Hexagonal Nb5AlC2 from first principles

Nb5AlC2 was derived from Zr5AlC2 (P-6m2; itself made from Nb2AlC by substitution) by replacing Zr by Nb.

r2SCAN: meta-GGA DFT (our DFT code), gave the structure
HSE06: hybrid DFT (our DFT code), at the r2SCAN geometry
PBEsol: plane-wave DFT (our DFT code), relaxed for itself
PET-OMAD-S: machine-learned potential, relaxed for itself

Computing times, on virtual CPUs of a shared Intel Xeon server
Method | k-points | One run
r2SCAN (our DFT code) | 14×14×3 | 2.1 min on 1 CPU
PBEsol (our DFT code) | 14×14×3 | 68 s on 1 CPU
OFR2 (VASP) | 14×14×3 | not given
SCAN (VASP) | 14×14×3 | not given
HSE06 (our DFT code) | 11×11×3 | 83 s on 6 CPUs
HSE12s (our DFT code) | 11×11×3 | 2.2 min on 6 CPUs
PET-OMAD-S | n/a | under 1 s on 1 CPU
PBEsol+DMFT (w2dynamics) | 14×14×4 | not given
One run is the wall time to compute the 8-atom cell from scratch, at fixed geometry with those k-points, plus any analysis of its bands, orbitals and charges, which differs between methods. DMFT's k-points and times are for primitive cells, which can have fewer atoms, and one run covers its bands and all the iterations of its loop.

A machine-learned potential finds that this structure, once disturbed, distorts and gains at least 20 meV per atom. The formation energy's elemental references include diamond-cubic C. HSE06 tends to make a metal's bands too wide and its moments too large, so a GGA is often nearer to measurement. The density of states is a broadened average over interpolated bands, and can be 20% or more from the value at the Fermi level itself.

The crystal is hexagonal (P-6m2). Its primitive cell in POSCAR format:
Nb5AlC2
1.0
3.0837 0 0
-1.5418 2.6705 0
0 0 14.5295
C Al Nb
2 1 5
Direct
0 0 0.758
0 0 0.242
0.6667 0.3333 0
0.3333 0.6667 0.5
0.3333 0.6667 0.8456
0.6667 0.3333 0.328
0.6667 0.3333 0.672
0.3333 0.6667 0.1544

At 0 K, PBEsol finds it unstable, with imaginary vibration at the zone centre (down to 54i cm⁻¹).

Property | Method and value
Formation energy (eV/atom) | r2SCAN gives −0.471, PBEsol gives −0.430, PET-OMAD-S gives −0.428
Volume per atom (Å³) | r2SCAN gives 14.96, PBEsol gives 14.65, PET-OMAD-S gives 14.66
Density of states at E_F (states/eV per atom) | r2SCAN gives 0.57, HSE06 gives 0.47, PBEsol gives 0.59

It has no band gap in r2SCAN, and the states at the Fermi level are mainly Nb d. It has none in HSE06 or HSE12s either. Dynamical mean-field theory (PBEsol+DMFT in w2dynamics; U = 3 eV and J = 0.48 eV on Nb d) describes the paramagnet at 600 K. Such results depend on U and J. The paramagnet is a Fermi liquid. It has a mass enhancement of 1.1 and no large unscreened d moment.